Computed properties of NbIr2Ru (Cmcm)

This crystal was built from NbIr2Co (Cmcm) by replacing Co by Ru.

Method
Structure relaxed by PBEsol in the program VASP. Also run on that structure: r2SCAN (VASP). Relaxed separately: the machine-learned potential MACE-MPA-0.

Computing times, on virtual CPUs of a shared Intel Xeon server
Method | k-points | One run
PBEsol (VASP) | 8×8×9 | 2.5 min on 2 CPUs
r2SCAN (VASP) | 8×8×9 | 3.7 min on 6 CPUs
MACE-MPA-0 | n/a | under 1 s on 1 CPU
One run is the wall time to compute the 8-atom cell from scratch, at fixed geometry with those k-points, plus any analysis of its bands, orbitals and charges, which differs between methods.

The density of states is a broadened average over interpolated bands, and can be 20% or more from the value at the Fermi level itself.

Structure
The crystal is orthorhombic (Cmcm). Its primitive cell in POSCAR format:
NbIr2Ru
1.0
2.7431 -4.7835 0
2.7431 4.7835 0
0 0 4.4186
Ru Nb Ir
2 2 4
Direct
0.336 0.664 0.75
0.664 0.336 0.25
0.8323 0.1677 0.75
0.1677 0.8323 0.25
0.8288 0.6624 0.75
0.1712 0.3376 0.25
0.6624 0.8288 0.25
0.3376 0.1712 0.75

Stability
At 0 K, MACE-MPA-0 finds no imaginary vibration in a supercell of 64 atoms.

Properties
Property | PBEsol | MACE-MPA-0 | r2SCAN
Formation energy (eV/atom) | −0.505 | −0.482 | n/a
Volume per atom (Å³) | 14.49 | 15.04 | n/a
Bulk modulus (GPa) | n/a | 343 | n/a
Density of states at E_F (states/eV per atom) | 0.72 | n/a | 0.64

It has no band gap in PBEsol, and the states at the Fermi level are mainly Ir d and Ru d.